LiNiBC (P4/nmm)

LiNiBC was derived from YNiBC (P4/nmm) by replacing Y by Li.

How was it computed?
PBEsol: plane-wave DFT (our DFT code), gave the structure
MACE-MPA-0: machine-learned potential, relaxed for itself
r2SCAN: meta-GGA DFT (our DFT code), relaxed for itself
LDA: plane-wave DFT (VASP), relaxed for itself

Computing times, on virtual CPUs of a shared Intel Xeon (Granite Rapids) server
Method | k-points | One run
PBEsol (our DFT code) | 10×10×5 | 35 s on 1 CPU
LDA (VASP) | 10×10×5 | not given
r2SCAN (our DFT code) | 10×10×5 | 43 s on 1 CPU
MACE-MPA-0 | n/a | under 1 s on 1 CPU
One run is the wall time to compute the 8-atom cell from scratch, at fixed geometry with those k-points, plus any analysis of its bands, orbitals and charges, which differs between methods.

A machine-learned potential finds that this structure, once disturbed, distorts and gains at least 394 meV per atom. The density of states is a broadened average over interpolated bands, and can be 20% or more from the value at the Fermi level itself. The properties listed below are for a state with no moment on Ni. The formation energy's elemental references include diamond-cubic C.

Where are the atoms?
Tetragonal, P4/nmm (No. 129, origin choice 1), with a = 3.383 Å, c = 7.497 Å
B 2c (1/2, 0, 0.357)
C 2c (1/2, 0, 0.163)
Ni 2b (0, 0, 1/2)
Li 2c (0, 1/2, 0.119)

What does the calculation predict?
Method | Formation energy (eV/atom) | Volume per atom (Å³) | Density of states at E_F (states/eV per atom) | Highest phonon at Γ (cm⁻¹)
PBEsol | 0.531 | 10.72 | 0.65 | 1236
MACE-MPA-0 | 0.376 | 9.60 | n/a | 1070
r2SCAN | 0.470 | 10.94 | 0.62 | 1259
LDA | 0.536 | 10.43 | 0.59 | 1249

It has no band gap in PBEsol, and the states at the Fermi level are mainly C p and Ni d.

What is known of its stability?
At 0 K, PBEsol finds it unstable against strain. In PBEsol it is unstable against its elements.